Relaxed structures: CGeSi4

Films of CGeSi4 with (100) faces were cut to different thicknesses. Each has the bulk's composition, and bare surfaces. Indices refer to the conventional cell of the ordered crystal (Imm2). On the tetragonal axes of the simpler crystal in which Si and Ge aren't told apart, (100) is of the type {100}. The in-plane lattice was held at the bulk's, and all atoms relaxed.

The (100) surface of CGeSi4 (Imm2), 3.6 Å film, relaxed in PBEsol (GPAW):
12
Lattice="15.5373 0 0 0 3.5977 0 0 0 14.7939" pbc="T T F"
Ge 11.344 0 4.411
Si 10.468 1.799 5.654
Si 13.07 0 6.042
C 8.952 1.799 6.641
Si 8.282 0 6.99
Si 13.918 1.799 7.047
Si 6.149 0 7.746
Si 0.514 1.799 7.804
C 1.183 0 8.152
Si 5.301 1.799 8.752
Si 2.699 0 9.14
Ge 3.575 1.799 10.383

The (100) surface of CGeSi4 (Imm2), 5.4 Å film, relaxed in PBEsol (GPAW):
18
Lattice="15.5373 0 0 0 3.5977 0 0 0 16.5878" pbc="T T F"
Ge 11.65 0 5.928
Si 6.825 0 6.257
C 0.898 0 6.681
Si 0.323 1.799 6.845
Si 5.636 1.799 7.029
Si 10.392 1.799 6.961
Si 1.855 0 8.294
Si 8.047 0 8.294
Si 12.445 0 8.294
Ge 3.545 1.799 8.294
C 9.073 1.799 8.294
Si 13.999 1.799 8.294
Si 5.636 1.799 9.559
Si 10.392 1.799 9.626
Si 0.323 1.799 9.743
C 0.898 0 9.906
Si 6.825 0 10.331
Ge 11.65 0 10.66

The (100) surface of CGeSi4 (Imm2), 7.2 Å film, relaxed in PBEsol (GPAW):
24
Lattice="15.5373 0 0 0 3.5977 0 0 0 18.3817" pbc="T T F"
Ge 10.896 0 6.072
Si 0.498 1.799 6.528
C 1.208 0 6.608
Si 7.47 0 6.587
Si 9.411 1.799 6.997
Si 6.048 1.799 7.119
Si 14.047 1.799 7.709
Si 12.593 0 7.827
Si 2.376 0 8.053
Ge 3.97 1.799 8.27
C 8.96 1.799 8.865
Si 7.979 0 8.958
Si 0.21 1.799 9.424
C 1.191 0 9.517
Ge 11.739 0 10.112
Si 10.144 1.799 10.329
Si 4.824 1.799 10.555
Si 6.279 0 10.673
Si 13.817 0 11.263
Si 1.642 0 11.385
C 8.977 1.799 11.773
Si 15.239 1.799 11.795
Si 8.267 0 11.853
Ge 3.127 1.799 12.31
